Relaxed structures: Zr5S4

Hydrostatic pressure was applied to Zr5S4. The atoms and the lattice relaxed at each pressure.

Zr5S4 (I4/m), at 5 GPa, relaxed in r2SCAN (VASP):
{"group": "I4/m", "cell": {"a": 10.018, "c": 3.513}, "sites": [["S", "8h", 0.059, 0.264, 0], ["Zr", "2a", 0, 0, 0], ["Zr", "8h", 0.1293, 0.7988, 0.5]]}

Zr5S4 (I4/m), at 5 GPa, relaxed in PBEsol (Quantum ESPRESSO):
{"group": "I4/m", "cell": {"a": 9.919, "c": 3.468}, "sites": [["S", "8h", 0.0591, 0.2646, 0], ["Zr", "2a", 0, 0, 0], ["Zr", "8h", 0.1288, 0.7988, 0.5]]}

Zr5S4 (I4/m), at 10 GPa, relaxed in r2SCAN (VASP):
{"group": "I4/m", "cell": {"a": 9.861, "c": 3.477}, "sites": [["S", "8h", 0.0565, 0.2685, 0], ["Zr", "2a", 0, 0, 0], ["Zr", "8h", 0.1306, 0.7995, 0.5]]}

Zr5S4 (I4/m), at 10 GPa, relaxed in PBEsol (Quantum ESPRESSO):
{"group": "I4/m", "cell": {"a": 9.746, "c": 3.423}, "sites": [["S", "8h", 0.055, 0.2711, 0], ["Zr", "2a", 0, 0, 0], ["Zr", "8h", 0.1315, 0.8005, 0.5]]}

Zr5S4 (I4/m), at 20 GPa, relaxed in r2SCAN (VASP):
{"group": "I4/m", "cell": {"a": 9.59, "c": 3.399}, "sites": [["S", "8h", 0.0508, 0.2778, 0], ["Zr", "2a", 0, 0, 0], ["Zr", "8h", 0.1341, 0.8019, 0.5]]}

Zr5S4 (I4/m), at 20 GPa, relaxed in PBEsol (Quantum ESPRESSO):
{"group": "I4/m", "cell": {"a": 9.493, "c": 3.35}, "sites": [["S", "8h", 0.0504, 0.2798, 0], ["Zr", "2a", 0, 0, 0], ["Zr", "8h", 0.1343, 0.8022, 0.5]]}
